Crystal record: Mn2AlSn2 (Cmce)

The starting structure is that of V2GaSn2 (Cmce), with V replaced by Mn, and Ga replaced by Al.

Method
VASP relaxed the atoms and the lattice in PBE, with PBE PAW potentials (Al, Mn_pv, Sn_d), a 520 eV cutoff, Gaussian smearing of 0.1 eV and 5×5×4 k-points along the computed cell's own vectors. The spins are collinear and spin–orbit coupling is left out, so no moment has an orbital part. An atom's moment is the part within a sphere round it, so the atoms' moments needn't add up to the cell's. In a test, such moments on V to Ni lay typically 0.2 to 0.4 μB from measured ordered moments. In a test, a search of spin orders like the one below ended with antiparallel spins for three in four known antiferromagnets, and with parallel ones for seven in eight ferromagnets.

Computing times, on virtual CPUs of a shared server
Method | k-points | Work | Runs | Total CPU time
PBE (VASP) | 5×5×4 | 1 cell of 20 atoms, relaxed | 5 | 6.8 h
A total includes any relaxation, mostly from another method's geometry, and further runs for band edges, spin states, other properties or references, whose cells and meshes can differ.

The PBE formation energy is against the pure elements, each relaxed by the same method, and has no fitted corrections. In a test on known compounds, such values lay typically 0.05 eV per atom from measured enthalpies, and over 0.18 in one case of ten. It doesn't show whether the crystal is stable against other compounds.

Structure
The crystal is orthorhombic, Cmce (No. 64), with a = 5.616 Å, b = 18.464 Å, c = 6.634 Å. These and the sites are of the conventional cell, and the computed one has 20 atoms.

Element | Site | Position | Spin moment in PBE (μB)
Al | 8e | 1/4, 0.0198, 1/4 | −0.06
Mn | 8f | 0, 0.4260, 0.4646 | 2.51
Mn | 8e | 1/4, 0.1623, 1/4 | 2.51
Sn | 8f | 0, 0.2794, 0.4235 | −0.12
Sn | 8f | 0, 0.3923, 0.0671 | −0.10

Results
Property | Method and value
Net spin moment of the 20-atom cell | PBE gives 18.89 μB
Formation energy | PBE gives −0.043 eV/atom
Volume | PBE gives 17.20 Å³ per atom

In PBE the state given has parallel spins, and no gap or one of under 0.1 eV. Its spins started with sizes of 4 μB on Mn. The crystal was first relaxed from a start with parallel spins, and two other patterns of signs were then tried at that geometry. The first state is the one given. The nearest other had antiparallel spins that cancel, and lay 74 meV per atom of Mn above it. An order that wasn't tried may lie lower. The relaxation kept the symmetry of the atoms and their starting spins. Any distortions of under 0.02 Å were then averaged out.